Relaxed structures: FeBO3

The amount of Si in FeBO3 was varied, by putting it in place of one B atom in cells of 40 and 20 atoms. In each cell the atoms and the lattice relaxed.

FeBO3 (R-3c), spin-polarized, not the ground state, relaxed in r2SCAN (VASP):
{"group": "R-3c", "cell": {"a": 4.645, "c": 14.482}, "sites": [["B", "6a", 0, 0, 0.25], ["Fe", "6b", 0, 0, 0], ["O", "18e", 0, 0.2969, 0.75]]}

FeBO3 (R-3c), spin-polarized, not the ground state, relaxed in PBEsol (Quantum ESPRESSO):
{"group": "R-3c", "cell": {"a": 4.649, "c": 14.444}, "sites": [["B", "6a", 0, 0, 0.25], ["Fe", "6b", 0, 0, 0], ["O", "18e", 0, 0.2973, 0.75]]}

Si substituting for B in FeBO3 (R-3c), 12.5% Si, spin-polarized, not the ground state, relaxed in r2SCAN (VASP):
{"group": "R3", "cell": {"a": 9.333, "c": 14.482}, "sites": [["B", "3a", 0, 0, 0.245], ["B", "9b", 0.0055, 0.5051, 0.7531], ["B", "9b", 0.006, 0.4979, 0.257], ["Fe", "3a", 0, 0, 0.0002], ["Fe", "3a", 0, 0, 0.4917], ["Fe", "9b", 0.0117, 0.5035, 0.4984], ["Fe", "9b", 0.0211, 0.5098, 0.0026], ["O", "9b", 0.0021, 0.35, 0.2501], ["O", "9b", 0.0182, 0.6836, 0.0885], ["O", "9b", 0.0184, 0.1833, 0.0835], ["O", "9b", 0.0215, 0.852, 0.6005], ["O", "9b", 0.1499, 0.1456, 0.2482], ["O", "9b", 0.1624, 0.6915, 0.586], ["O", "9b", 0.1639, 0.0088, 0.7447], ["O", "9b", 0.1705, 0.4788, 0.0861], ["Si", "3a", 0, 0, 0.6918]]}

Si substituting for B in FeBO3 (R-3c), 12.5% Si, spin-polarized, not the ground state, relaxed in PBEsol (Quantum ESPRESSO):
{"group": "R3", "cell": {"a": 9.339, "c": 14.459}, "sites": [["B", "3a", 0, 0, 0.2442], ["B", "9b", 0.0062, 0.5054, 0.7527], ["B", "9b", 0.0064, 0.4977, 0.2568], ["Fe", "3a", 0, 0, 0.4901], ["Fe", "3a", 0, 0, 0.9999], ["Fe", "9b", 0.0138, 0.5044, 0.4976], ["Fe", "9b", 0.0221, 0.5109, 0.0018], ["O", "9b", 0.0021, 0.3494, 0.2497], ["O", "9b", 0.0176, 0.6836, 0.0879], ["O", "9b", 0.0178, 0.1827, 0.083], ["O", "9b", 0.0215, 0.8525, 0.5998], ["O", "9b", 0.1502, 0.1459, 0.2475], ["O", "9b", 0.1625, 0.6919, 0.5855], ["O", "9b", 0.1643, 0.0093, 0.7441], ["O", "9b", 0.1702, 0.4785, 0.0859], ["Si", "3a", 0, 0, 0.6895]]}

Si substituting for B in FeBO3 (R-3c), 25% Si, spin-polarized, not the ground state, relaxed in r2SCAN (VASP):
{"group": "R32", "cell": {"a": 4.739, "c": 29.063}, "sites": [["B", "3a", 0, 0, 0], ["B", "6c", 0, 0, 0.25], ["Fe", "6c", 0, 0, 0.1194], ["Fe", "6c", 0, 0, 0.3727], ["O", "9d", 0, 0.2917, 0], ["O", "9e", 0, 0.3311, 0.5], ["O", "18f", 0.0096, 0.7125, 0.2499], ["Si", "3b", 0, 0, 0.5]]}

Si substituting for B in FeBO3 (R-3c), 25% Si, spin-polarized, not the ground state, relaxed in PBEsol (Quantum ESPRESSO):
{"group": "R32", "cell": {"a": 4.743, "c": 28.939}, "sites": [["B", "3a", 0, 0, 0], ["B", "6c", 0, 0, 0.2498], ["Fe", "6c", 0, 0, 0.1193], ["Fe", "6c", 0, 0, 0.3727], ["O", "9d", 0, 0.2921, 0], ["O", "9e", 0, 0.3333, 0.5], ["O", "18f", 0.0097, 0.7121, 0.2498], ["Si", "3b", 0, 0, 0.5]]}
